Relaxed structures: IrAuF6

In IrAuF6, every Au atom was replaced by Al, As or Y. Each began in the structure of IrAuF6, and the atoms and the lattice relaxed within its symmetry.

IrAuF6 (R-3), spin-polarized, relaxed in PBEsol (Quantum ESPRESSO):
{"group": "R-3", "cell": {"a": 5.118, "c": 14.984}, "sites": [["Au", "3a", 0, 0, 0], ["F", "18f", 0.0192, 0.7053, 0.4247], ["Ir", "3b", 0, 0, 0.5]]}

IrAuF6 (R-3), spin-polarized, relaxed in BLYP (VASP):
{"group": "R-3", "cell": {"a": 5.38, "c": 15.347}, "sites": [["Au", "3a", 0, 0, 0], ["F", "18f", 0.0068, 0.3003, 0.4254], ["Ir", "3b", 0, 0, 0.5]]}

IrAuF6 (R-3), spin-polarized, relaxed in r2SCAN (VASP):
{"group": "R-3", "cell": {"a": 5.049, "c": 14.951}, "sites": [["Au", "3a", 0, 0, 0], ["F", "18f", 0.0099, 0.6413, 0.0905], ["Ir", "3b", 0, 0, 0.5]]}

IrAuF6 (R-3), spin-polarized, relaxed in LC-ωPBE (VASP):
{"group": "R-3", "cell": {"a": 5.467, "c": 15.615}, "sites": [["Au", "3a", 0, 0, 0], ["F", "18f", 0.0162, 0.7295, 0.4291], ["Ir", "3b", 0, 0, 0.5]]}

IrAuF6 (R-3), spin-polarized, relaxed in LDA (SIESTA) (doubtful):
{"group": "R-3", "cell": {"a": 4.927, "c": 14.379}, "sites": [["Au", "3a", 0, 0, 0], ["F", "18f", 0.0024, 0.6204, 0.9109], ["Ir", "3b", 0, 0, 0.5]]}

IrAlF6 (R-3), relaxed in PBEsol (Quantum ESPRESSO):
{"group": "R-3", "cell": {"a": 4.92, "c": 13.143}, "sites": [["Al", "3a", 0, 0, 0], ["F", "18f", 0.0194, 0.3761, 0.7457], ["Ir", "3b", 0, 0, 0.5]]}

IrAlF6 (R-3), relaxed in BLYP (VASP):
{"group": "R-3", "cell": {"a": 5.109, "c": 13.371}, "sites": [["Al", "3a", 0, 0, 0], ["F", "18f", 0.0214, 0.3919, 0.7453], ["Ir", "3b", 0, 0, 0.5]]}

IrAlF6 (R-3), relaxed in mBEEF (VASP):
{"group": "R-3", "cell": {"a": 4.948, "c": 13.17}, "sites": [["Al", "3a", 0, 0, 0], ["F", "18f", 0.0205, 0.3824, 0.7453], ["Ir", "3b", 0, 0, 0.5]]}

IrAlF6 (R-3), relaxed in LC-ωPBE (VASP):
{"group": "R-3", "cell": {"a": 4.962, "c": 13.21}, "sites": [["Al", "3a", 0, 0, 0], ["F", "18f", 0.0202, 0.6344, 0.7455], ["Ir", "3b", 0, 0, 0.5]]}

IrAsF6 (R-3), relaxed in BLYP (VASP):
{"group": "R-3", "cell": {"a": 5.38, "c": 14.27}, "sites": [["As", "3a", 0, 0, 0], ["F", "18f", 0.0039, 0.3757, 0.25], ["Ir", "3b", 0, 0, 0.5]]}

IrAsF6 (R-3), relaxed in r2SCAN (VASP):
{"group": "R-3", "cell": {"a": 5.058, "c": 14.224}, "sites": [["As", "3a", 0, 0, 0], ["F", "18f", 0.0038, 0.6551, 0.2499], ["Ir", "3b", 0, 0, 0.5]]}

IrAsF6 (R-3), relaxed in mBEEF (VASP):
{"group": "R-3", "cell": {"a": 5.148, "c": 14.104}, "sites": [["As", "3a", 0, 0, 0], ["F", "18f", 0.0051, 0.3606, 0.2498], ["Ir", "3b", 0, 0, 0.5]]}

IrAsF6 (R-3), relaxed in HSE06 (VASP):
{"group": "R-3", "cell": {"a": 5.271, "c": 14.05}, "sites": [["As", "3a", 0, 0, 0], ["F", "18f", 0.003, 0.3787, 0.2498], ["Ir", "3b", 0, 0, 0.5]]}

IrAsF6 (R-3), relaxed in LC-ωPBE (VASP):
{"group": "R-3", "cell": {"a": 5.203, "c": 14.131}, "sites": [["As", "3a", 0, 0, 0], ["F", "18f", 0.0032, 0.371, 0.2496], ["Ir", "3b", 0, 0, 0.5]]}

IrYF6 (R-3), relaxed in BLYP (VASP):
{"group": "R-3", "cell": {"a": 5.89, "c": 14.678}, "sites": [["F", "18f", 0.0123, 0.561, 0.2472], ["Ir", "3b", 0, 0, 0.5], ["Y", "3a", 0, 0, 0]]}

IrYF6 (R-3), relaxed in r2SCAN (VASP) (doubtful: it relaxed to a cell whose proportions differ from the given one's by over 8%):
{"group": "R-3", "cell": {"a": 5.224, "c": 14.93}, "sites": [["F", "18f", 0.0119, 0.6977, 0.581], ["Ir", "3b", 0, 0, 0.5], ["Y", "3a", 0, 0, 0]]}

IrYF6 (R-3), relaxed in mBEEF (VASP):
{"group": "R-3", "cell": {"a": 5.398, "c": 14.671}, "sites": [["F", "18f", 0.0186, 0.6345, 0.2473], ["Ir", "3b", 0, 0, 0.5], ["Y", "3a", 0, 0, 0]]}

IrYF6 (R-3), relaxed in HSE06 (VASP):
{"group": "R-3", "cell": {"a": 5.706, "c": 14.449}, "sites": [["F", "18f", 0.0143, 0.4311, 0.247], ["Ir", "3b", 0, 0, 0.5], ["Y", "3a", 0, 0, 0]]}

IrYF6 (R-3), relaxed in LC-ωPBE (VASP):
{"group": "R-3", "cell": {"a": 5.693, "c": 14.488}, "sites": [["F", "18f", 0.0148, 0.5862, 0.2469], ["Ir", "3b", 0, 0, 0.5], ["Y", "3a", 0, 0, 0]]}
